Relaxed structures: La6PtSe3S2

One point defect at a time was put into La6PtSe3S2: Se vacancy (site 2 of 2); La vacancy (next to 2 Pt, 1 S and 3 Se); Pt-on-La antisite (next to 2 Pt, 1 S and 3 Se). The perfect cell has 36 atoms. Its lattice was held, and the atoms relaxed.

A neutral Se vacancy (site 2 of 2) in La6PtSe3S2 (P-1), 36-atom cell, relaxed in r2SCAN:
35
Lattice="2.0558 -4.2056 -8.3491 9.4291 2.1028 0.0088 -2.0558 -8.4111 8.3491" pbc="T T T"
La 5.045 -4.21 -7.564
S 4.542 -2.1 -5.554
S 4.529 -6.313 -5.544
La 7.408 -6.306 -4.776
La 7.422 -2.103 -4.787
Se 10.451 -6.304 -4.162
Se 1.032 -4.208 -4.171
La 4.084 -4.203 -3.558
S 6.936 -4.194 -2.777
La 9.857 -8.41 -1.967
La 9.847 -4.202 -1.955
La 9.853 -0.007 -1.965
Se 3.475 -6.306 -1.404
Se 3.478 -2.108 -1.41
La 6.449 -6.304 -0.763
La 6.466 -2.103 -0.777
Pt 0 -8.412 0.001
Pt 9.411 -2.092 0.017
Pt 0.017 -0.006 0.009
La 2.98 -8.423 0.778
La 2.969 -4.191 0.782
Se 5.956 -8.433 1.41
Se 5.945 -4.184 1.418
La -0.43 -10.517 1.971
La -0.43 -6.302 1.965
La -0.436 -2.1 1.965
S 2.479 -6.31 2.795
La 5.355 -6.313 3.545
Se 8.4 -6.309 4.18
La 2.02 -8.416 4.808
La 2.01 -4.205 4.802
S 4.885 -8.423 5.547
S 4.872 -4.206 5.555
Se 1.43 -6.307 6.941
La 4.427 -6.314 7.569

A neutral Se vacancy (site 2 of 2) in La6PtSe3S2 (P-1), 36-atom cell, relaxed in PBEsol:
35
Lattice="2.0274 -4.1494 -8.2262 9.264 2.0749 -0.0001 -2.0274 -8.2996 8.2266" pbc="T T T"
La 4.978 -4.154 -7.453
S 4.445 -6.225 -5.471
S 4.463 -2.076 -5.481
La 7.278 -6.232 -4.709
La 7.293 -2.064 -4.721
Se 10.269 -6.216 -4.113
Se 1.015 -4.155 -4.114
La 4.009 -4.148 -3.502
S 6.831 -0.014 -2.758
S 6.82 -4.136 -2.742
La 9.688 -8.295 -1.984
La 9.675 -4.144 -1.973
La 9.685 -0.009 -1.987
Se 3.4 -6.221 -1.379
Se 3.407 -2.081 -1.384
La 6.324 -6.219 -0.762
La 6.343 -2.08 -0.778
Pt 0.001 -8.299 0.001
Pt 9.245 -2.064 0.008
Pt 0.029 -0.006 0.007
La 2.938 -8.309 0.77
La 2.93 -4.138 0.776
Se 5.864 -8.321 1.376
Se 5.853 -4.128 1.386
La -0.424 -10.377 1.981
La -0.427 -6.22 1.977
La -0.425 -2.071 1.966
S 2.424 -6.226 2.746
La 5.258 -6.23 3.483
Se -1.013 -8.3 4.111
La 1.982 -8.304 4.739
La 1.97 -4.149 4.734
S 4.789 -4.15 5.473
Se 1.389 -6.224 6.845
La 4.337 -6.226 7.442

A neutral La vacancy (next to 2 Pt, 1 S and 3 Se) in La6PtSe3S2 (P-1), 36-atom cell, relaxed in r2SCAN:
35
Lattice="2.0558 -4.2056 -8.3491 9.4291 2.1028 0.0088 -2.0558 -8.4111 8.3491" pbc="T T T"
La 5.029 -4.206 -7.571
S 4.531 -2.1 -5.556
La 7.437 -6.291 -4.787
La 7.426 -2.119 -4.793
Se 10.416 -2.087 -4.12
La 3.994 -4.22 -3.557
S 6.967 -8.387 -2.785
S 6.844 -4.207 -2.831
S 6.971 -0.021 -2.792
La 9.872 -8.401 -1.979
La 9.875 -0.001 -1.966
Se 3.554 -6.314 -1.404
Se 3.51 -2.108 -1.396
La 6.533 -6.274 -0.788
La 6.514 -2.134 -0.8
Pt -0.003 -8.428 0.06
Pt -0.006 -4.172 0.079
La 2.945 -8.384 0.741
La 2.957 -4.235 0.75
Se 5.925 -8.406 1.399
Se 5.951 -4.199 1.404
Se 5.955 -0.009 1.401
La -0.445 -10.543 1.981
La -0.441 -6.298 2.021
La -0.446 -2.087 2.022
S 2.462 -6.31 2.77
S 2.485 -2.111 2.796
La 5.347 -6.307 3.558
Se -1.027 -8.416 4.173
Se -1.02 -4.225 4.188
La 2.027 -8.405 4.796
La 2.01 -4.206 4.801
Se 1.42 -6.303 6.947
La 4.407 -6.31 7.562
Pt -2.051 -8.413 8.337

A neutral La vacancy (next to 2 Pt, 1 S and 3 Se) in La6PtSe3S2 (P-1), 36-atom cell, relaxed in PBEsol:
35
Lattice="2.0274 -4.1494 -8.2262 9.264 2.0749 -0.0001 -2.0274 -8.2996 8.2266" pbc="T T T"
La 4.961 -4.151 -7.456
La 7.3 -6.208 -4.725
La 7.293 -2.088 -4.735
Se 1.015 -8.289 -4.075
Se 10.242 -2.076 -4.079
La 3.944 -4.16 -3.504
S 6.76 -4.15 -2.788
S 6.859 -0.019 -2.752
S 6.852 -8.28 -2.743
La 9.701 -8.278 -1.984
La 9.71 -0.019 -1.981
Se 3.407 -10.37 -1.377
Se 3.461 -6.226 -1.391
Se 3.442 -2.082 -1.372
La 6.406 -6.191 -0.781
La 6.396 -2.107 -0.793
Pt 0.001 -8.27 0.026
Pt 0.002 -4.168 0.042
La 2.895 -8.271 0.735
La 2.906 -4.178 0.744
Se 5.833 -8.295 1.366
Se 5.851 -4.143 1.378
Se 5.863 -0.009 1.369
La -0.439 -10.381 1.97
La -0.441 -6.215 2.035
La -0.437 -2.077 2.006
S 2.417 -10.371 2.74
S 2.411 -6.225 2.733
S 2.427 -2.083 2.745
La 5.252 -6.225 3.497
Se -1.016 -8.307 4.123
La 1.986 -8.301 4.731
La 1.976 -4.145 4.735
La 4.312 -6.227 7.441
Pt -2.023 -8.304 8.214

A neutral Pt-on-La antisite (next to 2 Pt, 1 S and 3 Se) in La6PtSe3S2 (P-1), 36-atom cell, relaxed in r2SCAN:
36
Lattice="2.0558 -4.2056 -8.3491 9.4291 2.1028 0.0088 -2.0558 -8.4111 8.3491" pbc="T T T"
La 5.071 -4.21 -7.596
S 4.578 -2.111 -5.578
La 7.476 -6.282 -4.788
La 7.465 -2.101 -4.817
Se 1.026 -4.189 -4.137
La 4.013 -4.221 -3.578
S 6.829 -4.193 -2.956
S 6.991 -8.373 -2.791
S 6.996 -0.042 -2.784
La 9.91 -8.406 -2.007
La 9.901 0.019 -1.99
Se 3.595 -6.314 -1.431
Se 3.543 -2.093 -1.441
Pt 8.635 -4.192 -1.065
La 6.569 -6.234 -0.78
La 6.545 -2.173 -0.797
Pt 0.169 -8.519 -0.006
Pt 0.143 -4.074 0.02
La 2.971 -8.413 0.706
La 2.927 -4.211 0.697
Se 5.965 -8.395 1.38
Se 5.996 -0.012 1.383
Se 5.887 -4.207 1.468
La -0.425 -6.314 1.926
La -0.397 -10.562 1.963
La -0.404 -2.058 2.022
S 2.479 -6.308 2.725
S 2.531 -2.108 2.782
La 5.353 -6.329 3.57
Se -0.991 -8.418 4.127
Se -0.979 -4.236 4.131
La 2.068 -8.404 4.755
La 2.037 -4.214 4.772
Se 1.462 -6.323 6.911
La 4.441 -6.308 7.538
Pt -2.021 -8.411 8.322

A neutral Pt-on-La antisite (next to 2 Pt, 1 S and 3 Se) in La6PtSe3S2 (P-1), 36-atom cell, relaxed in PBEsol:
36
Lattice="2.0274 -4.1494 -8.2262 9.264 2.0749 -0.0001 -2.0274 -8.2996 8.2266" pbc="T T T"
La 4.991 -4.152 -7.476
S 4.489 -2.081 -5.499
La 7.343 -6.205 -4.727
La 7.333 -2.073 -4.746
Se 1.02 -4.16 -4.069
La 3.969 -4.162 -3.51
S 6.74 -4.141 -2.901
S 6.88 -8.272 -2.748
S 6.878 -0.029 -2.744
La 9.739 -8.271 -2.009
La 9.73 -0.003 -1.995
Se 3.501 -6.234 -1.414
Se 3.466 -2.064 -1.408
Pt 8.48 -4.143 -1.236
La 6.434 -6.174 -0.77
La 6.413 -2.124 -0.784
Pt 0.155 -8.355 -0.016
Pt 0.136 -4.081 -0.005
La 2.923 -8.296 0.706
La 2.894 -4.16 0.7
Se 5.868 -8.291 1.36
Se 5.816 -4.15 1.423
Se 5.894 -0.004 1.361
La -0.418 -6.225 1.919
La -0.399 -10.405 1.972
La -0.4 -2.05 2.007
S 2.433 -6.226 2.694
S 2.471 -2.078 2.734
La 5.269 -6.24 3.505
Se -0.977 -8.298 4.081
Se -0.962 -4.159 4.088
La 2.021 -8.298 4.695
La 2.009 -4.153 4.706
Se 1.424 -6.237 6.816
La 4.35 -6.222 7.428
Pt -1.995 -8.297 8.203
